Mn6AgAlC2 (P4/mmm)

Mn6AgAlC2 was built from Mn6CuAlC2 (P4/mmm; itself made from Mn3ZnC by substitution) by replacing Cu by Ag.

Method
PBEsol: plane-wave DFT, gave the structure
PET-OMat-S: machine-learned potential, relaxed for itself
r2SCAN: meta-GGA DFT, relaxed for itself

Computing times, on virtual CPUs of a shared Intel Xeon (Granite Rapids) server
Method | k-points | One run
PBEsol | 8×8×4 | 1.9 min on 2 CPUs
r2SCAN | 8×8×4 | 2.5 min on 2 CPUs
PET-OMat-S | n/a | under 1 s on 1 CPU
One run is the wall time to compute the 10-atom cell from scratch, at fixed geometry with those k-points, plus any analysis of its bands, orbitals and charges, which differs between methods.

The density of states is a broadened average over interpolated bands, and can be 20% or more from the value at the Fermi level itself. The formation energy's elemental references include diamond-cubic C and antiferromagnetic fcc Mn. Bulk Mn6AgAlC2 was computed with parallel spins. At its relaxed geometry under PBEsol, the lower of two antiparallel starts ends about 45 meV per magnetic atom higher, and no other order was tried.

Properties
Property | PBEsol | PET-OMat-S | r2SCAN
Formation energy (eV/atom) | −0.067 | −0.098 | n/a
Spin moment per atom (μB) | 1.08 | n/a | 1.95
Volume per atom (Å³) | 11.14 | 11.64 | n/a
Bulk modulus (GPa) | 199 | 140 | n/a
Density of states at E_F (states/eV per atom) | 0.66 | n/a | 0.42

It has no band gap in PBEsol, and the states at the Fermi level are mainly Mn d.

Stability
At 0 K, PET-OMat-S finds no imaginary vibration in a supercell of 40 atoms.

Structure
data_Mn6AgAlC2
_symmetry_space_group_name_H-M 'P4/mmm'
_symmetry_Int_Tables_number 123
_cell_length_a 3.802
_cell_length_b 3.802
_cell_length_c 7.703
_cell_angle_alpha 90
_cell_angle_beta 90
_cell_angle_gamma 90
loop_
_atom_site_label
_atom_site_fract_x
_atom_site_fract_y
_atom_site_fract_z
C1 0.5 0.5 0.2503
Al1 0 0 0.5
Mn1 0.5 0.5 0
Mn2 0 0.5 0.2699
Mn3 0.5 0.5 0.5
Ag1 0 0 0